Relaxed structures: Ga4Al11GeSb16

A second Ge atom was put on Al sites at different distances from the first, in Ge-doped GaAl3Sb4. All runs used one cell of 32 atoms, in which the atoms and the lattice relaxed.

Ga4Al11GeSb16 (C2), relaxed in r2SCAN:
{"group": "C2", "cell": {"a": 8.745, "b": 24.647, "c": 8.754, "beta": 90.0}, "sites": [["Al", "2a", 0, 0.2511, 0], ["Al", "2a", 0, 0.4986, 0], ["Al", "2a", 0, 0.7496, 0], ["Al", "2a", 0, 0.9998, 0], ["Al", "2b", 0, 0.001, 0.5], ["Al", "2b", 0, 0.2496, 0.5], ["Al", "2b", 0, 0.7499, 0.5], ["Al", "4c", 0.2494, 0.125, 0.7511], ["Al", "4c", 0.2496, 0.8751, 0.2501], ["Ga", "4c", 0.2489, 0.1255, 0.2488], ["Ga", "4c", 0.2495, 0.8745, 0.75], ["Ge", "2b", 0, 0.5009, 0.5], ["Sb", "4c", 0.0001, 0.8122, 0.7503], ["Sb", "4c", 0.0002, 0.3128, 0.2512], ["Sb", "4c", 0.0012, 0.0626, 0.2492], ["Sb", "4c", 0.0016, 0.5635, 0.7581], ["Sb", "4c", 0.2448, 0.9368, 0.5015], ["Sb", "4c", 0.2487, 0.1879, 0.0001], ["Sb", "4c", 0.2493, 0.9369, 0.9987], ["Sb", "4c", 0.2496, 0.687, 0.5002]]}

Ga4Al11GeSb16 (C2), relaxed in PBEsol:
{"group": "C2", "cell": {"a": 8.724, "b": 24.542, "c": 8.724, "beta": 90.0}, "sites": [["Al", "2a", 0, 0.2505, 0], ["Al", "2a", 0, 0.4988, 0], ["Al", "2a", 0, 0.75, 0], ["Al", "2b", 0, 0.0017, 0.5], ["Al", "2b", 0, 0.2493, 0.5], ["Al", "2b", 0, 0.5002, 0.5], ["Al", "2b", 0, 0.7501, 0.5], ["Al", "4c", 0.2494, 0.3751, 0.749], ["Al", "4c", 0.25, 0.125, 0.75], ["Ga", "4c", 0.249, 0.3744, 0.2508], ["Ga", "4c", 0.2498, 0.1256, 0.25], ["Ge", "2a", 0, 0.9991, 0], ["Sb", "4c", 0.0003, 0.6875, 0.7501], ["Sb", "4c", 0.0003, 0.1873, 0.249], ["Sb", "4c", 0.0014, 0.4373, 0.251], ["Sb", "4c", 0.0019, 0.9366, 0.7428], ["Sb", "4c", 0.2457, 0.563, 0.9984], ["Sb", "4c", 0.2491, 0.5631, 0.5015], ["Sb", "4c", 0.2494, 0.8129, 0.9998], ["Sb", "4c", 0.2495, 0.3122, 0.4998]]}

Ga4Al11GeSb16 (C2), relaxed in r2SCAN+D3(BJ)-ATM:
{"group": "C2", "cell": {"a": 8.71, "b": 24.54, "c": 8.718, "beta": 90.0}, "sites": [["Al", "2a", 0, 0.2499, 0], ["Al", "2a", 0, 0.5011, 0], ["Al", "2a", 0, 0.7496, 0], ["Al", "2b", 0, 0.2495, 0.5], ["Al", "2b", 0, 0.4998, 0.5], ["Al", "2b", 0, 0.7511, 0.5], ["Al", "2b", 0, 0.9985, 0.5], ["Al", "4c", 0.2494, 0.6249, 0.2511], ["Al", "4c", 0.2495, 0.3751, 0.7502], ["Ga", "4c", 0.249, 0.6255, 0.7489], ["Ga", "4c", 0.2495, 0.3745, 0.2499], ["Ge", "2a", 0, 0.0008, 0], ["Sb", "4c", 0.0001, 0.3122, 0.2503], ["Sb", "4c", 0.0002, 0.8129, 0.7512], ["Sb", "4c", 0.0013, 0.5627, 0.7492], ["Sb", "4c", 0.0017, 0.0635, 0.258], ["Sb", "4c", 0.2445, 0.4368, 0.0016], ["Sb", "4c", 0.2487, 0.6879, 0.5001], ["Sb", "4c", 0.2492, 0.4369, 0.4986], ["Sb", "4c", 0.2496, 0.187, 0.0002]]}

Ga2Al5GeSb8 (P1), close pair, relaxed in r2SCAN:
32
Lattice="-6.1936 6.1966 -0.0002 -6.2141 -6.2171 0.0027 -3.1096 -3.1115 12.3173" pbc="T T T"
Al -9.301 -0.011 0.004
Al -3.103 -0.013 0.029
Al -6.205 3.088 0.007
Sb -4.662 -4.652 1.524
Sb -7.751 -1.573 1.528
Sb -4.655 1.547 1.558
Sb -7.748 4.628 1.561
Ga -6.211 -6.205 3.051
Al -9.302 -3.113 3.084
Al -3.12 -3.117 3.096
Ga -6.21 -0.021 3.068
Sb -7.748 -4.676 4.606
Sb -4.674 -1.551 4.626
Sb -10.818 -1.501 4.585
Sb -7.791 1.475 4.609
Al -9.31 -6.218 6.138
Ge -12.404 -3.113 6.132
Al -6.214 -3.123 6.156
Al -9.313 -0.021 6.188
Sb -7.803 -7.747 7.72
Sb -4.66 -4.656 7.704
Sb -10.785 -4.646 7.716
Sb -7.813 -1.631 7.698
Al -6.211 -6.212 9.238
Ga -3.114 -3.113 9.228
Ge -6.212 -0.019 9.212
Ga -9.304 -3.118 9.288
Sb -7.751 -4.665 10.788
Sb -10.864 -1.571 10.782
Sb -4.643 -1.601 10.792
Sb -7.784 1.563 10.79
Al -9.314 -6.222 12.295

Ga2Al5GeSb8 (P1), close pair, relaxed in PBEsol:
32
Lattice="-6.173 6.1758 -0.0035 -6.2008 -6.2035 0.0034 -3.1003 -3.1087 12.2562" pbc="T T T"
Al -9.274 -0.023 0.002
Al -3.094 -0.011 0.026
Al -6.181 3.074 0.004
Sb -4.655 -4.647 1.514
Sb -7.73 -1.571 1.528
Sb -7.721 4.612 1.548
Sb -4.641 1.54 1.553
Ga -6.199 -6.192 3.035
Al -9.279 -3.109 3.07
Al -3.113 -3.112 3.077
Ga -6.192 -0.022 3.051
Sb -7.729 -4.668 4.583
Sb -4.662 -1.551 4.599
Sb -10.792 -1.501 4.567
Sb -7.77 1.466 4.587
Ge -12.372 -3.115 6.093
Al -6.194 -3.121 6.123
Al -3.083 -0.009 6.099
Al -9.287 -0.025 6.165
Sb -7.78 -7.741 7.679
Sb -10.758 -4.637 7.675
Sb -4.65 -4.644 7.672
Sb -7.793 -1.639 7.663
Al -6.196 -6.204 9.188
Ga -3.103 -3.11 9.184
Ge -6.193 -0.026 9.153
Ga -9.28 -3.118 9.252
Sb -7.729 -4.662 10.735
Sb -10.836 -1.575 10.731
Sb -4.634 -1.593 10.731
Sb -7.752 1.542 10.729
Al -9.293 -6.211 12.234

Ga2Al5GeSb8 (P1), close pair, relaxed in r2SCAN+D3(BJ)-ATM:
32
Lattice="-6.1688 6.1726 -0.0011 -6.1886 -6.1925 0.0035 -3.0967 -3.101 12.26" pbc="T T T"
Al -9.264 -0.011 0.003
Al -3.09 -0.013 0.031
Al -6.18 3.077 0.005
Sb -4.642 -4.633 1.518
Sb -7.72 -1.566 1.521
Sb -4.637 1.542 1.55
Sb -7.716 4.61 1.554
Ga -6.185 -6.18 3.036
Al -9.265 -3.1 3.071
Al -3.106 -3.105 3.084
Ga -6.185 -0.02 3.052
Sb -7.716 -4.658 4.584
Sb -10.775 -1.493 4.565
Sb -4.656 -1.545 4.603
Sb -7.76 1.467 4.588
Ge -12.354 -3.102 6.105
Al -6.188 -3.111 6.127
Al -3.084 -0.001 6.103
Al -9.274 -0.022 6.163
Sb -7.774 -7.717 7.683
Sb -10.739 -4.629 7.679
Sb -4.642 -4.638 7.669
Sb -7.781 -1.627 7.663
Al -6.187 -6.19 9.193
Ga -9.265 -3.107 9.248
Ga -3.101 -3.102 9.184
Ge -6.184 -0.021 9.169
Sb -7.718 -4.649 10.739
Sb -10.821 -1.566 10.732
Sb -4.623 -1.598 10.742
Sb -7.753 1.556 10.737
Al -9.276 -6.199 12.238

Ga2Al5GeSb8 (C2), middle pair, relaxed in r2SCAN:
{"group": "C2", "cell": {"a": 8.758, "b": 24.676, "c": 8.779, "beta": 90.03}, "sites": [["Al", "2a", 0, 0.2493, 0], ["Al", "2a", 0, 0.4993, 0], ["Al", "2b", 0, 0.2489, 0.5], ["Al", "2b", 0, 0.5004, 0.5], ["Al", "2b", 0, 0.7526, 0.5], ["Al", "2b", 0, 0, 0.5], ["Al", "4c", 0.2491, 0.3752, 0.7493], ["Al", "4c", 0.2496, 0.6248, 0.2515], ["Ga", "4c", 0.2487, 0.3748, 0.2511], ["Ga", "4c", 0.2497, 0.1252, 0.2516], ["Ge", "2a", 0, 0.0001, 0], ["Ge", "2a", 0, 0.7486, 0], ["Sb", "4c", 0, 0.187, 0.7504], ["Sb", "4c", 0.0006, 0.6871, 0.7399], ["Sb", "4c", 0.001, 0.4377, 0.2505], ["Sb", "4c", 0.0016, 0.9362, 0.7439], ["Sb", "4c", 0.243, 0.564, 0.9986], ["Sb", "4c", 0.2462, 0.3133, 0.0007], ["Sb", "4c", 0.2471, 0.3128, 0.5], ["Sb", "4c", 0.2494, 0.0624, 0.4987]]}

Ga2Al5GeSb8 (C2), middle pair, relaxed in PBEsol:
{"group": "C2", "cell": {"a": 8.744, "b": 24.563, "c": 8.742, "beta": 90.03}, "sites": [["Al", "2a", 0, 0.2492, 0], ["Al", "2a", 0, 0.4989, 0], ["Al", "2b", 0, 0.0006, 0.5], ["Al", "2b", 0, 0.2492, 0.5], ["Al", "2b", 0, 0.5004, 0.5], ["Al", "2b", 0, 0.7522, 0.5], ["Al", "4c", 0.2492, 0.3753, 0.7493], ["Al", "4c", 0.2499, 0.6248, 0.2508], ["Ga", "4c", 0.2489, 0.3747, 0.2511], ["Ga", "4c", 0.2493, 0.1253, 0.2509], ["Ge", "2a", 0, 0.7494, 0], ["Ge", "2a", 0, 0, 0], ["Sb", "4c", 0.0001, 0.187, 0.2497], ["Sb", "4c", 0.0009, 0.687, 0.7426], ["Sb", "4c", 0.0014, 0.4375, 0.2509], ["Sb", "4c", 0.0017, 0.9364, 0.7442], ["Sb", "4c", 0.2438, 0.5634, 0.9984], ["Sb", "4c", 0.2456, 0.3133, 0.0006], ["Sb", "4c", 0.2478, 0.3127, 0.5], ["Sb", "4c", 0.25, 0.5626, 0.5013]]}

Ga2Al5GeSb8 (C2), middle pair, relaxed in r2SCAN+D3(BJ)-ATM:
{"group": "C2", "cell": {"a": 8.725, "b": 24.561, "c": 8.742, "beta": 90.02}, "sites": [["Al", "2a", 0, 0.0004, 0], ["Al", "2a", 0, 0.2526, 0], ["Al", "2a", 0, 0.5001, 0], ["Al", "2a", 0, 0.749, 0], ["Al", "2b", 0, 0.7492, 0.5], ["Al", "2b", 0, 0.9991, 0.5], ["Al", "4c", 0.2491, 0.8752, 0.2494], ["Al", "4c", 0.2496, 0.1248, 0.7514], ["Ga", "4c", 0.2487, 0.8747, 0.7509], ["Ga", "4c", 0.2498, 0.6253, 0.7514], ["Ge", "2b", 0, 0.2488, 0.5], ["Ge", "2b", 0, 0.5002, 0.5], ["Sb", "4c", 0, 0.687, 0.2504], ["Sb", "4c", 0.0005, 0.1871, 0.2402], ["Sb", "4c", 0.0012, 0.9376, 0.7506], ["Sb", "4c", 0.0016, 0.4362, 0.244], ["Sb", "4c", 0.2427, 0.0639, 0.4985], ["Sb", "4c", 0.2458, 0.8133, 0.5006], ["Sb", "4c", 0.2472, 0.8128, 0], ["Sb", "4c", 0.2494, 0.5624, 0.9987]]}

Ga2Al5GeSb8 (C2), far pair, relaxed in r2SCAN:
{"group": "C2", "cell": {"a": 8.783, "b": 24.684, "c": 8.734, "beta": 90.03}, "sites": [["Al", "2a", 0, 0.2495, 0], ["Al", "2a", 0, 0.5001, 0], ["Al", "2a", 0, 0.7501, 0], ["Al", "2b", 0, 0.5, 0.5], ["Al", "2b", 0, 0.752, 0.5], ["Al", "2b", 0, 0.9997, 0.5], ["Al", "4c", 0.2479, 0.6248, 0.2492], ["Al", "4c", 0.2499, 0.375, 0.749], ["Ga", "4c", 0.2478, 0.6252, 0.751], ["Ga", "4c", 0.2496, 0.8747, 0.7485], ["Ge", "2a", 0, 0.9997, 0], ["Ge", "2b", 0, 0.2471, 0.5], ["Sb", "4c", 0, 0.8133, 0.7511], ["Sb", "4c", 0.0005, 0.313, 0.2485], ["Sb", "4c", 0.0011, 0.5622, 0.7504], ["Sb", "4c", 0.0012, 0.0643, 0.2543], ["Sb", "4c", 0.2405, 0.6866, 0.5002], ["Sb", "4c", 0.2435, 0.4362, 0.0014], ["Sb", "4c", 0.2495, 0.6877, 0], ["Sb", "4c", 0.2498, 0.4377, 0.4991]]}

Ga2Al5GeSb8 (C2), far pair, relaxed in PBEsol:
{"group": "C2", "cell": {"a": 8.732, "b": 24.568, "c": 8.735, "beta": 90.06}, "sites": [["Al", "2a", 0, 0.2514, 0], ["Al", "2a", 0, 0.4991, 0], ["Al", "2a", 0, 0, 0], ["Al", "2b", 0, 0.0009, 0.5], ["Al", "2b", 0, 0.2499, 0.5], ["Al", "2b", 0, 0.7491, 0.5], ["Al", "4c", 0.249, 0.1249, 0.7495], ["Al", "4c", 0.2492, 0.3752, 0.7508], ["Ga", "4c", 0.2484, 0.3747, 0.2488], ["Ga", "4c", 0.2491, 0.1252, 0.2509], ["Ge", "2a", 0, 0.7496, 0], ["Ge", "2b", 0, 0.5002, 0.5], ["Sb", "4c", 0.0001, 0.3127, 0.749], ["Sb", "4c", 0.0006, 0.8134, 0.7454], ["Sb", "4c", 0.0009, 0.0625, 0.2493], ["Sb", "4c", 0.0009, 0.5635, 0.7545], ["Sb", "4c", 0.2447, 0.9365, 0.5015], ["Sb", "4c", 0.2451, 0.1867, 0.0006], ["Sb", "4c", 0.2494, 0.9373, 0.999], ["Sb", "4c", 0.2495, 0.1873, 0.4998]]}

Ga2Al5GeSb8 (C2), far pair, relaxed in r2SCAN+D3(BJ)-ATM:
{"group": "C2", "cell": {"a": 8.748, "b": 24.568, "c": 8.701, "beta": 90.04}, "sites": [["Al", "2a", 0, 0, 0], ["Al", "2a", 0, 0.2522, 0], ["Al", "2a", 0, 0.4996, 0], ["Al", "2b", 0, 0.0001, 0.5], ["Al", "2b", 0, 0.2501, 0.5], ["Al", "2b", 0, 0.7494, 0.5], ["Al", "4c", 0.248, 0.1248, 0.7492], ["Al", "4c", 0.2499, 0.8751, 0.2489], ["Ga", "4c", 0.2479, 0.1253, 0.2509], ["Ga", "4c", 0.2497, 0.3746, 0.2484], ["Ge", "2a", 0, 0.747, 0], ["Ge", "2b", 0, 0.4998, 0.5], ["Sb", "4c", 0, 0.3133, 0.2513], ["Sb", "4c", 0.0005, 0.8129, 0.7486], ["Sb", "4c", 0.0012, 0.0623, 0.2504], ["Sb", "4c", 0.0013, 0.5643, 0.7547], ["Sb", "4c", 0.2402, 0.1867, 0.0001], ["Sb", "4c", 0.2435, 0.9362, 0.5015], ["Sb", "4c", 0.2495, 0.1877, 0.5], ["Sb", "4c", 0.2497, 0.9377, 0.999]]}
